Relaxed structures: C16H6S6

Hydrostatic pressure was applied to C16H6S6. The atoms and the lattice relaxed at each pressure.

C16H6S6 (C2/c), relaxed in r2SCAN+D3(BJ)-ATM:
{"group": "C2/c", "cell": {"a": 33.495, "b": 3.891, "c": 11.133, "beta": 100.99}, "sites": [["C", "8f", 0.0357, 0.16, 0.4057], ["C", "8f", 0.0516, 0.3009, 0.5171], ["C", "8f", 0.0945, 0.3143, 0.536], ["C", "8f", 0.1107, 0.1836, 0.4383], ["C", "8f", 0.1535, 0.2026, 0.4607], ["C", "8f", 0.1694, 0.3466, 0.5751], ["C", "8f", 0.212, 0.3753, 0.6004], ["C", "8f", 0.229, 0.2535, 0.505], ["H", "8f", 0.0041, 0.115, 0.3676], ["H", "8f", 0.0335, 0.3916, 0.581], ["H", "8f", 0.2295, 0.4857, 0.683], ["S", "8f", 0.0723, 0.0437, 0.3233], ["S", "8f", 0.1317, 0.4569, 0.6556], ["S", "8f", 0.1921, 0.098, 0.3847]]}

C16H6S6 (C2/c), at 1.5 GPa, relaxed in r2SCAN+D3(BJ)-ATM:
{"group": "C2/c", "cell": {"a": 33.134, "b": 3.72, "c": 10.799, "beta": 101.15}, "sites": [["C", "8f", 0.0337, 0.1604, 0.9024], ["C", "8f", 0.05, 0.3051, 0.0175], ["C", "8f", 0.0932, 0.3155, 0.0374], ["C", "8f", 0.1095, 0.1787, 0.9367], ["C", "8f", 0.1528, 0.1961, 0.9602], ["C", "8f", 0.1688, 0.3452, 0.0785], ["C", "8f", 0.2119, 0.376, 0.1046], ["C", "8f", 0.2289, 0.2515, 0.0057], ["H", "8f", 0.0017, 0.115, 0.8631], ["H", "8f", 0.0317, 0.4007, 0.0834], ["H", "8f", 0.2297, 0.4917, 0.1897], ["S", "8f", 0.0705, 0.0371, 0.8177], ["S", "8f", 0.1309, 0.4605, 0.1611], ["S", "8f", 0.1916, 0.0886, 0.8818]]}

C16H6S6 (C2/c), at 3 GPa, relaxed in r2SCAN+D3(BJ):
{"group": "C2/c", "cell": {"a": 32.889, "b": 3.606, "c": 10.583, "beta": 101.25}, "sites": [["C", "8f", 0.0325, 0.1598, 0.4005], ["C", "8f", 0.0489, 0.3082, 0.5181], ["C", "8f", 0.0925, 0.3164, 0.5386], ["C", "8f", 0.1087, 0.1744, 0.436], ["C", "8f", 0.1524, 0.1907, 0.4604], ["C", "8f", 0.1686, 0.3442, 0.5811], ["C", "8f", 0.2119, 0.3766, 0.6077], ["C", "8f", 0.2288, 0.2498, 0.5062], ["H", "8f", 0.0003, 0.1138, 0.3605], ["H", "8f", 0.0307, 0.4076, 0.5852], ["H", "8f", 0.23, 0.4963, 0.6943], ["S", "8f", 0.0695, 0.0313, 0.3144], ["S", "8f", 0.1304, 0.4636, 0.6651], ["S", "8f", 0.1913, 0.0812, 0.3801]]}

C16H6S6 (C2/c), at 3 GPa, relaxed in rVV10:
{"group": "C2/c", "cell": {"a": 33.064, "b": 3.624, "c": 10.604, "beta": 101.26}, "sites": [["C", "8f", 0.0323, 0.1607, 0.4008], ["C", "8f", 0.0488, 0.3089, 0.5188], ["C", "8f", 0.0923, 0.3165, 0.5392], ["C", "8f", 0.1087, 0.1738, 0.4368], ["C", "8f", 0.1523, 0.1891, 0.4612], ["C", "8f", 0.1686, 0.3433, 0.5818], ["C", "8f", 0.2119, 0.3763, 0.6082], ["C", "8f", 0.2289, 0.2495, 0.5065], ["H", "8f", 0, 0.115, 0.3607], ["H", "8f", 0.0306, 0.4088, 0.5863], ["H", "8f", 0.23, 0.4974, 0.6952], ["S", "8f", 0.0693, 0.0301, 0.3139], ["S", "8f", 0.1304, 0.4647, 0.6667], ["S", "8f", 0.1912, 0.078, 0.3798]]}

C16H6S6 (C2/c), at 3 GPa, relaxed in r2SCAN+D3(BJ)-ATM:
{"group": "C2/c", "cell": {"a": 32.916, "b": 3.618, "c": 10.607, "beta": 101.23}, "sites": [["C", "8f", 0.0327, 0.1599, 0.4007], ["C", "8f", 0.049, 0.308, 0.518], ["C", "8f", 0.0925, 0.3167, 0.5383], ["C", "8f", 0.1088, 0.1752, 0.436], ["C", "8f", 0.1524, 0.1917, 0.4602], ["C", "8f", 0.1686, 0.3447, 0.5806], ["C", "8f", 0.2119, 0.3769, 0.6072], ["C", "8f", 0.2288, 0.2501, 0.5061], ["H", "8f", 0.0005, 0.1138, 0.3608], ["H", "8f", 0.0308, 0.407, 0.5849], ["H", "8f", 0.2299, 0.4963, 0.6936], ["S", "8f", 0.0696, 0.0321, 0.3147], ["S", "8f", 0.1304, 0.4636, 0.6644], ["S", "8f", 0.1914, 0.0821, 0.3803]]}

C16H6S6 (C2/c), at 3 GPa, relaxed in HSE06+D3(BJ):
{"group": "C2/c", "cell": {"a": 32.836, "b": 3.592, "c": 10.536, "beta": 101.26}, "sites": [["C", "8f", 0.0328, 0.1595, 0.4008], ["C", "8f", 0.049, 0.3085, 0.5184], ["C", "8f", 0.0926, 0.3173, 0.539], ["C", "8f", 0.1088, 0.175, 0.4363], ["C", "8f", 0.1525, 0.1914, 0.4608], ["C", "8f", 0.1686, 0.3451, 0.5814], ["C", "8f", 0.212, 0.3774, 0.6078], ["C", "8f", 0.2287, 0.2502, 0.5062], ["H", "8f", 0.0004, 0.1139, 0.3607], ["H", "8f", 0.0307, 0.4082, 0.5856], ["H", "8f", 0.2301, 0.4972, 0.6948], ["S", "8f", 0.0696, 0.0311, 0.3146], ["S", "8f", 0.1305, 0.4647, 0.6655], ["S", "8f", 0.1913, 0.0817, 0.3804]]}

C16H6S6 (C2/c), at 6 GPa, relaxed in r2SCAN+D3(BJ):
{"group": "C2/c", "cell": {"a": 32.591, "b": 3.477, "c": 10.338, "beta": 101.34}, "sites": [["C", "8f", 0.0313, 0.1584, 0.3987], ["C", "8f", 0.0479, 0.3124, 0.5189], ["C", "8f", 0.0917, 0.3189, 0.5401], ["C", "8f", 0.108, 0.1696, 0.4356], ["C", "8f", 0.152, 0.1848, 0.4608], ["C", "8f", 0.1683, 0.3446, 0.5842], ["C", "8f", 0.212, 0.3786, 0.6113], ["C", "8f", 0.2288, 0.2482, 0.507], ["H", "8f", 0.0012, 0.1105, 0.142], ["H", "8f", 0.0295, 0.4167, 0.5872], ["H", "8f", 0.2303, 0.496, 0.1995], ["S", "8f", 0.0685, 0.0236, 0.3111], ["S", "8f", 0.1299, 0.4693, 0.6695], ["S", "8f", 0.1911, 0.0722, 0.3786]]}

C16H6S6 (C2/c), at 6 GPa, relaxed in rVV10:
{"group": "C2/c", "cell": {"a": 32.77, "b": 3.498, "c": 10.373, "beta": 101.34}, "sites": [["C", "8f", 0.0312, 0.1591, 0.3991], ["C", "8f", 0.0478, 0.3128, 0.5195], ["C", "8f", 0.0916, 0.3186, 0.5406], ["C", "8f", 0.108, 0.169, 0.4363], ["C", "8f", 0.1519, 0.1833, 0.4616], ["C", "8f", 0.1684, 0.3436, 0.5847], ["C", "8f", 0.212, 0.3781, 0.6117], ["C", "8f", 0.2288, 0.2478, 0.5072], ["H", "8f", 0.0014, 0.1115, 0.1417], ["H", "8f", 0.0295, 0.4175, 0.5882], ["H", "8f", 0.2303, 0.4954, 0.2001], ["S", "8f", 0.0684, 0.0224, 0.3108], ["S", "8f", 0.1299, 0.4703, 0.6707], ["S", "8f", 0.191, 0.0695, 0.3783]]}

C16H6S6 (C2/c), at 6 GPa, relaxed in r2SCAN+D3(BJ)-ATM:
{"group": "C2/c", "cell": {"a": 32.613, "b": 3.487, "c": 10.356, "beta": 101.31}, "sites": [["C", "8f", 0.0315, 0.1585, 0.3989], ["C", "8f", 0.048, 0.3121, 0.5188], ["C", "8f", 0.0918, 0.3188, 0.5399], ["C", "8f", 0.1081, 0.1702, 0.4356], ["C", "8f", 0.152, 0.1856, 0.4607], ["C", "8f", 0.1684, 0.3448, 0.5838], ["C", "8f", 0.212, 0.3787, 0.6109], ["C", "8f", 0.2288, 0.2484, 0.5069], ["H", "8f", 0.001, 0.1106, 0.1418], ["H", "8f", 0.0296, 0.416, 0.5871], ["H", "8f", 0.2303, 0.4964, 0.199], ["S", "8f", 0.0686, 0.0243, 0.3114], ["S", "8f", 0.1299, 0.4689, 0.6691], ["S", "8f", 0.1911, 0.0733, 0.3787]]}

C16H6S6 (C2/c), at 6 GPa, relaxed in HSE06+D3(BJ):
{"group": "C2/c", "cell": {"a": 32.53, "b": 3.458, "c": 10.28, "beta": 101.35}, "sites": [["C", "8f", 0.0315, 0.1577, 0.3989], ["C", "8f", 0.0479, 0.3127, 0.5193], ["C", "8f", 0.0918, 0.3195, 0.5407], ["C", "8f", 0.108, 0.1696, 0.436], ["C", "8f", 0.1521, 0.1847, 0.4613], ["C", "8f", 0.1683, 0.3452, 0.5848], ["C", "8f", 0.2121, 0.3795, 0.6117], ["C", "8f", 0.2287, 0.2483, 0.507], ["H", "8f", 0.0011, 0.1101, 0.142], ["H", "8f", 0.0295, 0.4177, 0.5878], ["H", "8f", 0.2305, 0.4947, 0.2003], ["S", "8f", 0.0686, 0.0224, 0.3112], ["S", "8f", 0.13, 0.4706, 0.6703], ["S", "8f", 0.1911, 0.0717, 0.3788]]}
